Relaxed structures: ReFe3

The amount of Ti in ReFe3 was varied, by putting it in place of one Re atom in cells of 24 and 16 atoms. In each cell the atoms and the lattice relaxed.

ReFe3 (P63/mmc), relaxed in r2SCAN+rVV10 (VASP):
{"group": "P6_3/mmc", "cell": {"a": 5.031, "c": 4.012}, "sites": [["Fe", "6h", 0.1628, 0.3256, 0.25], ["Re", "2d", "1/3", "2/3", 0.75]]}

Ti substituting for Re in ReFe3 (P63/mmc), 16.7% Ti, spin-polarized, relaxed in PBE (VASP):
{"group": "R32", "cell": {"a": 8.805, "c": 12.206}, "sites": [["Fe", "9d", 0, 0.4958, 0], ["Fe", "9e", 0, 0.1704, 0.5], ["Fe", "18f", 0.0005, 0.1727, 0.1692], ["Fe", "18f", 0.0017, 0.4966, 0.3327], ["Re", "6c", 0, 0, 0.3322], ["Re", "9e", 0, 0.6649, 0.5], ["Ti", "3a", 0, 0, 0]]}

Ti substituting for Re in ReFe3 (P63/mmc), 25% Ti, spin-polarized, relaxed in PBE (VASP):
{"group": "P-6m2", "cell": {"a": 5.082, "c": 8.176}, "sites": [["Fe", "3j", 0.1612, 0.3224, 0], ["Fe", "3k", 0.1635, 0.3271, 0.5], ["Fe", "6n", 0.3216, 0.1608, 0.2554], ["Re", "1f", "2/3", "1/3", 0.5], ["Re", "2h", "1/3", "2/3", 0.2417], ["Ti", "1e", "2/3", "1/3", 0]]}
